Relaxed structures: FeCo5Al4

The outermost plane of Al on both faces of a (110) film of FeCo5Al4 was replaced by Zn, Ga or Sn. The film has 40 atoms in its cell. They relaxed, at the in-plane lattice that an earlier step gave it.

A (110) film of FeCo5Al4, about 8 Å thick, spin-polarized, relaxed in PBEsol:
40
Lattice="14.0928 0 0 0 3.9927 0 0 0 18.9891" pbc="T T F"
Al 2.793 1.996 6.371
Al 5.633 1.996 6.396
Al 8.459 1.996 6.396
Al 11.3 1.996 6.371
Fe 0 1.996 6.527
Co 1.368 0 6.612
Co 4.213 0 6.58
Co 7.046 0 6.59
Co 9.88 0 6.58
Co 12.725 0 6.612
Fe 0 0 8.491
Al 2.823 0 8.506
Al 5.633 0 8.503
Al 8.46 0 8.503
Al 11.27 0 8.506
Co 1.359 1.996 8.496
Co 4.216 1.996 8.495
Co 7.046 1.996 8.5
Co 9.876 1.996 8.495
Co 12.734 1.996 8.496
Co 1.359 0 10.494
Co 4.216 0 10.494
Co 7.046 0 10.489
Co 9.876 0 10.494
Co 12.734 0 10.494
Fe 0 1.996 10.498
Al 2.823 1.996 10.483
Al 5.633 1.996 10.486
Al 8.46 1.996 10.486
Al 11.27 1.996 10.483
Co 1.368 1.996 12.377
Co 4.213 1.996 12.409
Co 7.046 1.996 12.399
Co 9.88 1.996 12.409
Co 12.725 1.996 12.377
Fe 0 0 12.462
Al 2.793 0 12.618
Al 5.633 0 12.593
Al 8.459 0 12.593
Al 11.3 0 12.618

A (110) film of FeCo5Al4, about 8 Å thick, spin-polarized, relaxed in r2SCAN (doubtful):
40
Lattice="14.0928 0 0 0 3.9927 0 0 0 18.9891" pbc="T T F"
Al 2.815 1.996 6.423
Al 11.278 1.996 6.423
Co 1.379 0 6.501
Co 4.215 0 6.504
Co 7.046 0 6.507
Co 9.878 0 6.504
Co 12.714 0 6.501
Fe 0 1.996 6.526
Al 5.636 1.996 6.454
Al 8.457 1.996 6.454
Fe 0 0 8.472
Al 2.827 0 8.477
Al 5.633 0 8.469
Al 8.46 0 8.469
Al 11.266 0 8.477
Co 1.363 1.996 8.496
Co 4.217 1.996 8.512
Co 7.046 1.996 8.521
Co 9.876 1.996 8.512
Co 12.73 1.996 8.496
Co 1.363 0 10.493
Co 4.217 0 10.478
Co 7.046 0 10.468
Co 9.876 0 10.478
Co 12.73 0 10.493
Fe 0 1.996 10.517
Al 2.827 1.996 10.513
Al 5.633 1.996 10.52
Al 8.46 1.996 10.52
Al 11.266 1.996 10.513
Fe 0 0 12.463
Al 5.636 0 12.536
Al 8.457 0 12.536
Co 1.379 1.996 12.488
Co 4.215 1.996 12.485
Co 7.046 1.996 12.482
Co 9.878 1.996 12.485
Co 12.714 1.996 12.488
Al 2.815 0 12.566
Al 11.278 0 12.566

A (110) film of FeCo5Al4, about 8 Å thick, with Zn for the outermost Al, spin-polarized, relaxed in PBEsol:
40
Lattice="14.0928 0 0 0 3.9927 0 0 0 19.2485" pbc="T T F"
Zn 2.792 1.996 6.472
Zn 5.627 1.996 6.508
Zn 8.466 1.996 6.508
Zn 11.301 1.996 6.472
Co 1.373 0 6.749
Co 12.719 0 6.749
Fe 0 1.996 6.654
Co 4.195 0 6.754
Co 7.046 0 6.768
Co 9.897 0 6.754
Fe 0 0 8.623
Co 1.354 1.996 8.61
Co 4.203 1.996 8.594
Co 7.046 1.996 8.599
Co 9.889 1.996 8.594
Co 12.739 1.996 8.61
Al 2.816 0 8.666
Al 5.629 0 8.671
Al 8.464 0 8.671
Al 11.277 0 8.666
Co 1.354 0 10.639
Co 7.046 0 10.649
Co 12.739 0 10.639
Fe 0 1.996 10.626
Al 2.816 1.996 10.583
Al 5.629 1.996 10.577
Al 8.464 1.996 10.577
Al 11.277 1.996 10.583
Co 4.203 0 10.654
Co 9.889 0 10.654
Co 1.373 1.996 12.5
Co 4.195 1.996 12.495
Co 7.046 1.996 12.48
Co 9.897 1.996 12.495
Co 12.719 1.996 12.5
Fe 0 0 12.595
Zn 5.627 0 12.74
Zn 8.466 0 12.74
Zn 2.792 0 12.776
Zn 11.301 0 12.776

A (110) film of FeCo5Al4, about 8 Å thick, with Ga for the outermost Al, spin-polarized, relaxed in PBEsol:
40
Lattice="14.0928 0 0 0 3.9927 0 0 0 19.2485" pbc="T T F"
Ga 2.775 1.996 6.45
Ga 5.632 1.996 6.475
Ga 8.461 1.996 6.475
Ga 11.317 1.996 6.45
Co 1.389 0 6.746
Co 4.213 0 6.712
Co 7.046 0 6.721
Co 9.88 0 6.712
Co 12.704 0 6.746
Fe 0 1.996 6.655
Fe 0 0 8.618
Al 5.633 0 8.647
Al 8.46 0 8.647
Co 1.354 1.996 8.625
Co 4.215 1.996 8.614
Co 7.046 1.996 8.621
Co 9.877 1.996 8.614
Co 12.739 1.996 8.625
Al 2.827 0 8.651
Al 11.266 0 8.651
Co 1.354 0 10.624
Co 4.215 0 10.634
Co 7.046 0 10.628
Co 9.877 0 10.634
Co 12.739 0 10.624
Fe 0 1.996 10.63
Al 2.827 1.996 10.597
Al 5.633 1.996 10.601
Al 8.46 1.996 10.601
Al 11.266 1.996 10.597
Co 1.389 1.996 12.503
Co 4.213 1.996 12.537
Co 7.046 1.996 12.527
Co 9.88 1.996 12.537
Co 12.704 1.996 12.503
Fe 0 0 12.593
Ga 2.775 0 12.798
Ga 5.632 0 12.774
Ga 8.461 0 12.774
Ga 11.317 0 12.798

A (110) film of FeCo5Al4, about 8 Å thick, with Sn for the outermost Al, spin-polarized, relaxed in PBEsol:
40
Lattice="14.0928 0 0 0 3.9927 0 0 0 19.2485" pbc="T T F"
Sn 2.652 1.996 6.118
Sn 11.441 1.996 6.118
Sn 5.588 1.996 6.225
Sn 8.505 1.996 6.225
Co 4.149 0 6.7
Co 7.046 0 6.714
Co 9.943 0 6.7
Fe 0 1.996 6.654
Co 1.304 0 6.761
Co 12.789 0 6.761
Co 1.353 1.996 8.609
Co 4.188 1.996 8.593
Co 7.046 1.996 8.604
Co 9.905 1.996 8.593
Co 12.74 1.996 8.609
Fe 0 0 8.668
Al 2.804 0 8.657
Al 5.618 0 8.66
Al 8.475 0 8.66
Al 11.289 0 8.657
Co 1.353 0 10.639
Co 7.046 0 10.644
Co 12.74 0 10.639
Fe 0 1.996 10.58
Al 2.804 1.996 10.591
Al 5.618 1.996 10.589
Al 8.475 1.996 10.589
Al 11.289 1.996 10.591
Co 4.188 0 10.656
Co 9.905 0 10.656
Co 1.304 1.996 12.487
Co 4.149 1.996 12.549
Co 7.046 1.996 12.534
Co 9.943 1.996 12.549
Co 12.789 1.996 12.487
Fe 0 0 12.594
Sn 5.588 0 13.023
Sn 8.505 0 13.023
Sn 2.652 0 13.131
Sn 11.441 0 13.131

A (110) film of FeCo5Al4, about 8 Å thick, with Sn for the outermost Al, spin-polarized, relaxed in r2SCAN:
40
Lattice="14.0928 0 0 0 3.9927 0 0 0 19.2485" pbc="T T F"
Sn 2.673 1.996 6.049
Sn 11.419 1.996 6.049
Sn 5.573 1.996 6.239
Sn 8.519 1.996 6.239
Fe 0 1.996 6.632
Co 1.319 0 6.693
Co 4.135 0 6.689
Co 7.046 0 6.685
Co 9.958 0 6.689
Co 12.774 0 6.693
Fe 0 0 8.64
Al 2.808 0 8.643
Al 5.617 0 8.646
Al 8.476 0 8.646
Al 11.285 0 8.643
Co 1.362 1.996 8.601
Co 4.191 1.996 8.596
Co 7.046 1.996 8.615
Co 9.902 1.996 8.596
Co 12.73 1.996 8.601
Co 1.362 0 10.647
Co 7.046 0 10.633
Co 12.73 0 10.647
Fe 0 1.996 10.609
Al 2.808 1.996 10.605
Al 5.617 1.996 10.602
Al 8.476 1.996 10.602
Al 11.285 1.996 10.605
Co 4.191 0 10.652
Co 9.902 0 10.652
Fe 0 0 12.617
Co 1.319 1.996 12.555
Co 4.135 1.996 12.559
Co 7.046 1.996 12.564
Co 9.958 1.996 12.559
Co 12.774 1.996 12.555
Sn 5.573 0 13.009
Sn 8.519 0 13.009
Sn 2.673 0 13.199
Sn 11.419 0 13.199
